Relaxed structures: InGaSeTe

Biaxial strain was applied to a sheet of InGaSeTe in its plane. Positive strain is tensile. Only the atoms relaxed in the strained cells.

A sheet of InGaSeTe, -1.2% biaxial strain in its plane, relaxed in PBEsol (VASP):
4
Lattice="3.9619 0 0 -1.9809 3.4311 0 0 0 18.2163" pbc="T T F"
Se 0 0 6.486
Ga 1.981 1.144 7.572
In 1.981 1.144 10.172
Te 0 0 11.737

A sheet of InGaSeTe, +1.2% biaxial strain in its plane, relaxed in PBEsol (VASP):
4
Lattice="4.0581 0 0 -2.0291 3.5144 0 0 0 18.2163" pbc="T T F"
Se 0 0 6.532
Ga 2.029 1.171 7.572
In 2.029 1.171 10.176
Te 0 0 11.687

A sheet of InGaSeTe, +2.4% biaxial strain in its plane, relaxed in PBEsol (VASP):
4
Lattice="4.1062 0 0 -2.0531 3.5561 0 0 0 18.2163" pbc="T T F"
Se 0 0 6.557
Ga 2.053 1.185 7.571
In 2.053 1.185 10.178
Te 0 0 11.661
